Relaxed structures: ZrTiSi2

The amount of Ta in ZrTiSi2 was varied, by putting it in place of one Ti atom (site 3 of 4) in cells of 32 and 16 atoms. In each cell the atoms and the lattice relaxed.

ZrTiSi2 (Pm), relaxed in SCAN (VASP):
{"group": "Pm", "cell": {"a": 5.169, "b": 3.699, "c": 13.545, "beta": 90.59}, "sites": [["Si", "1a", 0.1394, 0, 0.2229], ["Si", "1a", 0.1418, 0, 0.7385], ["Si", "1a", 0.3634, 0, 0.968], ["Si", "1a", 0.3671, 0, 0.4842], ["Si", "1b", 0.6385, 0.5, 0.0161], ["Si", "1b", 0.6409, 0.5, 0.5315], ["Si", "1b", 0.8533, 0.5, 0.2624], ["Si", "1b", 0.8541, 0.5, 0.7776], ["Ti", "1a", 0.6232, 0, 0.1558], ["Ti", "1a", 0.6236, 0, 0.6706], ["Ti", "1a", 0.8703, 0, 0.9111], ["Ti", "1b", 0.3769, 0.5, 0.8366], ["Zr", "1a", 0.8762, 0, 0.4121], ["Zr", "1b", 0.1263, 0.5, 0.08], ["Zr", "1b", 0.1294, 0.5, 0.5956], ["Zr", "1b", 0.3756, 0.5, 0.337]]}

Ta substituting for Ti (site 3 of 4) in ZrTiSi2 (Pm), 12.5% Ta, relaxed in PBEsol (VASP):
32
Lattice="-5.1384 3.7056 0.0293 5.1384 3.7056 -0.0293 0.077 -3.7056 -13.4138" pbc="T T T"
Si -1.771 -1.854 -13.19
Si -1.771 1.854 -13.19
Zr 0.73 -1.854 -12.336
Zr 0.73 1.854 -12.336
Ti 3.275 0 -11.354
Ti -1.864 0 -11.326
Si 0.782 0 -10.428
Si 0.783 3.706 -10.425
Si -0.707 -1.852 -9.891
Si -0.707 1.852 -9.891
Zr -3.169 1.854 -8.865
Zr 1.969 1.851 -8.895
Zr -0.604 0 -7.883
Zr -0.601 3.706 -7.884
Si 1.907 0 -6.929
Si 1.909 3.706 -6.937
Si 3.333 1.845 -6.325
Si -1.805 1.86 -6.296
Zr 0.698 1.85 -5.426
Zr -4.44 1.856 -5.396
Ti -1.896 3.706 -4.425
Ta 3.24 3.706 -4.444
Si 0.762 0 -3.506
Si 0.748 3.706 -3.518
Si -0.728 1.862 -2.96
Si -0.728 5.549 -2.96
Ti -3.197 1.845 -2.173
Ti 1.941 1.86 -2.202
Ti -0.656 3.706 -1.181
Ti 4.477 3.706 -1.215
Si -3.272 3.706 -0.405
Si 1.863 3.706 -0.428

Ta substituting for Ti (site 3 of 4) in ZrTiSi2 (Pm), 25% Ta, relaxed in PBEsol (VASP):
16
Lattice="0 -3.7104 0 -5.1395 0 0.0301 0.0791 0 -13.3926" pbc="T T T"
Si -1.771 -1.855 -13.166
Zr -4.409 -1.855 -12.286
Ti -1.862 0 -11.308
Si -4.356 0 -10.381
Si -0.707 -1.855 -9.874
Zr -3.171 -1.855 -8.849
Zr -0.601 0 -7.867
Si -3.235 0 -6.899
Si -1.808 -1.855 -6.299
Zr -4.442 -1.855 -5.386
Ta -1.899 0 -4.407
Si -4.385 0 -3.474
Si -0.711 -1.855 -2.94
Ti -3.192 -1.855 -2.179
Ti -0.661 0 -1.184
Si -3.273 0 -0.401

Ta substituting for Ti (site 3 of 4) in ZrTiSi2 (Pm), 25% Ta, relaxed in SCAN (VASP):
16
Lattice="0 -3.7083 0 -5.1648 0 0.0312 0.0819 0 -13.4885" pbc="T T T"
Si -1.793 -1.854 -13.256
Zr -4.444 -1.854 -12.38
Ti -1.887 0 -11.374
Si -4.39 0 -10.456
Si -0.703 -1.854 -9.941
Zr -3.177 -1.854 -8.917
Zr -0.592 0 -7.913
Si -3.234 0 -6.949
Si -1.816 -1.854 -6.326
Zr -4.458 -1.854 -5.424
Ta -1.905 0 -4.431
Si -4.404 0 -3.502
Si -0.703 -1.854 -2.971
Ti -3.196 -1.854 -2.205
Ti -0.672 0 -1.202
Si -3.29 0 -0.412
